Ba2HgGa2O6 (R-3m)

Ba2HgGa2O6 was derived from Ba2HgB2O6 (R-3m; itself made from Ba2MgB2O6 by substitution) by replacing B by Ga.

Method
The geometry is from PBEsol (Quantum ESPRESSO, 50 Ry cutoff) under symmetry constraints. Single-point runs followed with the hybrid HSE06@PBE (GPAW). Values from the machine-learned potential MACE-MPA-0 follow a separate relaxation.

Computing times, on virtual CPUs of a shared server
Method | k-points | One run
PBEsol (Quantum ESPRESSO) | 6×6×6 | 1.9 min on 8 CPUs
HSE06@PBE (GPAW) | 3×3×3 | not given
MACE-MPA-0 | n/a | under 1 s on 1 CPU
One run is the wall time to compute the 11-atom cell from scratch, at fixed geometry with those k-points, plus any analysis of its bands, orbitals and charges, which differs between methods.

A machine-learned potential finds that this structure, once disturbed, distorts and gains at least 172 meV per atom. Spin-orbit coupling is left out of the properties listed below, though the crystal holds Hg.

Properties
Band gap (eV): PBEsol gives 0.62, HSE06@PBE gives 2.15
Formation energy (eV/atom): PBEsol gives −1.762, MACE-MPA-0 gives −1.851
Volume per atom (Å³): PBEsol gives 16.90, MACE-MPA-0 gives 17.99

In PBEsol the gap is direct; the valence edge is mainly O p.

Stability
At 0 K, MACE-MPA-0 finds it unstable against strain.

Structure
{"space_group": "R-3m (No. 166, hexagonal axes)", "abc_angstrom": [5.951, 5.951, 18.18], "angles": [90, 90, 120], "sites": [["Ga", "6c", 0, 0, 0.421], ["O", "18h", 0.1609, 0.3219, 0.0924], ["Ba", "6c", 0, 0, 0.2084], ["Hg", "3a", 0, 0, 0]]}

Ga has 3 O at 1.78 Å; Hg has 6 O at 2.36 Å.